Relaxed structures: TaNb3N4

In TaNb3N4, every N atom was replaced by C or P. Each began in the structure of TaNb3N4, and the atoms and the lattice relaxed within its symmetry.

TaNb3C4 (R-3m), relaxed in r2SCAN:
{"group": "R-3m", "cell": {"a": 3.164, "c": 31.047}, "sites": [["C", "6c", 0, 0, 0.125], ["C", "6c", 0, 0, 0.3742], ["Nb", "3b", 0, 0, 0.5], ["Nb", "6c", 0, 0, 0.2499], ["Ta", "3a", 0, 0, 0]]}

TaNb3P4 (R-3m), unstable to distortion according to a learned potential, relaxed in PBEsol:
{"group": "R-3m", "cell": {"a": 3.555, "c": 34.668}, "sites": [["Nb", "3b", 0, 0, 0.5], ["Nb", "6c", 0, 0, 0.2499], ["P", "6c", 0, 0, 0.1249], ["P", "6c", 0, 0, 0.3746], ["Ta", "3a", 0, 0, 0]]}

TaNb3C4 (R-3m), held on the lattice of TaNb3N4, relaxed in r2SCAN:
{"group": "R-3m", "cell": {"a": 3.121, "c": 30.479}, "sites": [["C", "6c", 0, 0, 0.125], ["C", "6c", 0, 0, 0.3744], ["Nb", "3b", 0, 0, 0.5], ["Nb", "6c", 0, 0, 0.2499], ["Ta", "3a", 0, 0, 0]]}

TaNb3C4 (R-3m), held on the lattice of TaNb3N4, relaxed in PBEsol:
{"group": "R-3m", "cell": {"a": 3.101, "c": 30.269}, "sites": [["C", "6c", 0, 0, 0.1251], ["C", "6c", 0, 0, 0.3746], ["Nb", "3b", 0, 0, 0.5], ["Nb", "6c", 0, 0, 0.2499], ["Ta", "3a", 0, 0, 0]]}
